Relaxed structures: Sr2Ag5Zn5

Biaxial strain was applied to Sr2Ag5Zn5 in the (0001) plane. Positive strain is tensile. The atoms and the rest of the lattice relaxed, so that the only stress is the imposed one.

Sr2Ag5Zn5 (P6mm), +0.5% biaxial strain in the (0001) plane, relaxed in PBE (GPAW):
{"group": "P6mm", "cell": {"a": 5.767, "c": 8.702}, "sites": [["Ag", "2b", "1/3", "2/3", 0.4886], ["Ag", "3c", 0, 0.5, 0.7593], ["Sr", "1a", 0, 0, 0.0017], ["Sr", "1a", 0, 0, 0.4985], ["Zn", "2b", "1/3", "2/3", 0.008], ["Zn", "3c", 0, 0.5, 0.2429]]}

Sr2Ag5Zn5 (P6mm), +1% biaxial strain in the (0001) plane, relaxed in PBE (GPAW):
{"group": "P6mm", "cell": {"a": 5.796, "c": 8.668}, "sites": [["Ag", "2b", "1/3", "2/3", 0.4886], ["Ag", "3c", 0, 0.5, 0.7594], ["Sr", "1a", 0, 0, 0.0018], ["Sr", "1a", 0, 0, 0.4988], ["Zn", "2b", "1/3", "2/3", 0.0078], ["Zn", "3c", 0, 0.5, 0.2428]]}

Sr2Ag5Zn5 (P6mm), +1.5% biaxial strain in the (0001) plane, relaxed in PBE (GPAW):
{"group": "P6mm", "cell": {"a": 5.824, "c": 8.626}, "sites": [["Ag", "2b", "1/3", "2/3", 0.4885], ["Ag", "3c", 0, 0.5, 0.7595], ["Sr", "1a", 0, 0, 0.0023], ["Sr", "1a", 0, 0, 0.499], ["Zn", "2b", "1/3", "2/3", 0.0077], ["Zn", "3c", 0, 0.5, 0.2426]]}

Sr2Ag5Zn5 (P6mm), +1.5% biaxial strain in the (0001) plane, other dimensions held, relaxed in PBE (GPAW):
{"group": "P6mm", "cell": {"a": 5.824, "c": 8.729}, "sites": [["Ag", "2b", "1/3", "2/3", 0.4886], ["Ag", "3c", 0, 0.5, 0.7593], ["Sr", "1a", 0, 0, 0.0015], ["Sr", "1a", 0, 0, 0.4989], ["Zn", "2b", "1/3", "2/3", 0.0077], ["Zn", "3c", 0, 0.5, 0.243]]}
